Crystal record: Nb4CN (P-3m1)

Nb4CN was built from Ta4CN (P-3m1; itself made from Ta2N by substitution) by replacing Ta by Nb.

Method
The geometry is from PBEsol (GPAW, 850 eV cutoff) under symmetry constraints. Values from the machine-learned potential PET-MAD-S 1.6 and r2SCAN (VASP) follow a separate relaxation.

Computing times, on virtual CPUs of a shared server
Method | k-points | One run
PBEsol (GPAW) | 13×13×4 | 2.3 min on 4 CPUs
r2SCAN (VASP) | 13×13×4 | not given
PET-MAD-S 1.6 | n/a | under 1 s on 1 CPU
One run is the wall time to compute the 6-atom cell from scratch, at fixed geometry with those k-points, plus any analysis of its bands, orbitals and charges, which differs between methods.

The density of states is a broadened average over interpolated bands, and can be 20% or more from the value at the Fermi level itself. The formation energy's elemental references include diamond-cubic C.

Structure
The crystal is trigonal (P-3m1). Its primitive cell in fractional coordinates:
a, b, c = 3.112, 3.112, 9.712 Å; α, β, γ = 90°, 90°, 120°
C 0 0 0
N 0 0 0.5
Nb 0.6667 0.3333 0.3786
Nb 0.3333 0.6667 0.1264
Nb 0.6667 0.3333 0.8736
Nb 0.3333 0.6667 0.6214

Properties
Property | Method and value
Formation energy (eV/atom) | PBEsol gives −0.779, PET-MAD-S 1.6 gives −0.769
Volume per atom (Å³) | PBEsol gives 13.57, PET-MAD-S 1.6 gives 13.92, r2SCAN gives 13.88
Bulk modulus (GPa) | PET-MAD-S 1.6 gives 211
Density of states at E_F (states/eV per atom) | PBEsol gives 0.40, r2SCAN gives 0.40

It has no band gap in PBEsol, and the states at the Fermi level are mainly Nb d.

Stability
At 0 K, PET-MAD-S 1.6 finds no imaginary vibration in a supercell of 24 atoms.